Computed properties of Pt2Cu3 (P63/mmc)

Pt2Cu3 was modelled from Pt2Si3 (P63/mmc) by replacing Si by Cu.

The geometry is from PBE (420 eV cutoff) under symmetry constraints. Single-point runs followed with r2SCAN+SOC. Values from the machine-learned potential PET-OMat-S follow a separate relaxation.

Computing times, on virtual CPUs of a shared Intel Xeon (Granite Rapids) server
Method | k-points | One run
PBE | 9×9×3 | 68 s on 1 CPU
r2SCAN+SOC | 9×9×3 | 8.4 min on 2 CPUs
PET-OMat-S | n/a | under 1 s on 1 CPU
One run is the wall time to compute the 10-atom cell from scratch, at fixed geometry with those k-points, plus any analysis of its bands, orbitals and charges, which differs between methods.

A machine-learned potential finds that this structure, once disturbed, distorts and gains at least 417 meV per atom. The density of states is a broadened average over interpolated bands, and can be 20% or more from the value at the Fermi level itself.

The crystal is hexagonal (P63/mmc). Its primitive cell in POSCAR format:
Pt2Cu3
1.0
-3.8426 0 0
1.9213 -3.3278 0
0 0 12.7032
Cu Pt
6 4
Direct
0.3333 0.6667 0.5541
0.6667 0.3333 0.0541
0.6667 0.3333 0.4459
0.3333 0.6667 0.9459
0 0 0.25
0 0 0.75
0.3333 0.6667 0.3539
0.6667 0.3333 0.8539
0.6667 0.3333 0.6461
0.3333 0.6667 0.1461

Property | PBE | r2SCAN+SOC | PET-OMat-S
Formation energy (eV/atom) | 0.304 | n/a | 0.294
Volume per atom (Å³) | 16.24 | n/a | 16.13
Density of states at E_F (states/eV per atom) | 1.00 | 0.88 | n/a
Highest phonon at Γ (cm⁻¹) | 207 | n/a | 205

It has no band gap in PBE, and the states at the Fermi level are mainly Pt d and Cu d.

At 0 K, PBE finds it unstable against strain. In PBE it is unstable against its elements.